Relaxed structures: Y3Cu4Zn2

Films of Y3Cu4Zn2 were cut with (010) or (110) faces. Each has the bulk's composition, and bare surfaces. Indices refer to the conventional cell of the ordered crystal (C2/m). The in-plane lattice was held at the bulk's, and all atoms relaxed.

The (110) surface of Y3Cu4Zn2 (C2/m), 11.6 Å film, relaxed in r2SCAN:
27
Lattice="5.5856 -0.0658 0 -2.66 7.7172 0 0 0 23.5224" pbc="T T F"
Zn 0.391 1.891 6.556
Y 1.703 4.545 6.939
Cu 4.271 0.146 7.088
Cu -1.158 3.758 7.468
Cu 2.632 1.959 7.835
Y -1.113 6.817 7.829
Cu 1.716 6.469 9.024
Y -0.285 1.657 9.355
Zn 0.126 4.622 9.411
Zn 2.495 0.859 10.076
Y 2.937 3.942 10.503
Cu -1.999 6.922 10.645
Cu 0.109 3.457 11.594
Y 0.74 6.358 11.761
Cu 4.03 1.542 11.929
Cu 3.479 5.795 12.877
Y 1.203 1.058 13.02
Zn 1.645 4.141 13.447
Zn 4.014 0.378 14.111
Y -1.161 3.409 14.168
Cu -0.237 6.248 14.499
Cu 1.508 3.041 15.688
Y 2.592 5.9 15.693
Cu -0.288 1.308 16.055
Cu -0.132 4.854 16.435
Y 2.437 0.454 16.583
Zn 3.749 3.109 16.966

The (110) surface of Y3Cu4Zn2 (C2/m), 11.6 Å film, relaxed in PBEsol:
27
Lattice="5.4915 0 0 -2.5259 7.5835 0 0 0 23.5224" pbc="T T F"
Zn 0.365 1.919 6.56
Y 1.68 4.566 6.964
Cu 4.166 0.221 7.098
Cu -1.139 3.753 7.502
Y -1.06 6.752 7.816
Cu 2.572 2.018 7.86
Cu 1.73 6.445 9.057
Y -0.253 1.672 9.348
Zn 0.125 4.618 9.44
Zn 2.481 0.865 10.06
Y 2.9 3.916 10.513
Cu -1.884 6.809 10.644
Cu 0.124 3.431 11.608
Y 0.801 6.282 11.761
Cu 4.004 1.55 11.915
Cu 3.486 5.756 12.879
Y 1.229 1.066 13.009
Zn 1.647 4.117 13.463
Zn 4.004 0.363 14.082
Y 4.382 3.309 14.175
Cu -0.128 6.12 14.465
Cu 1.556 2.964 15.663
Y 2.663 5.812 15.706
Cu -0.224 1.228 16.02
Cu -0.037 4.761 16.425
Y 2.449 0.416 16.558
Zn 3.763 3.063 16.963
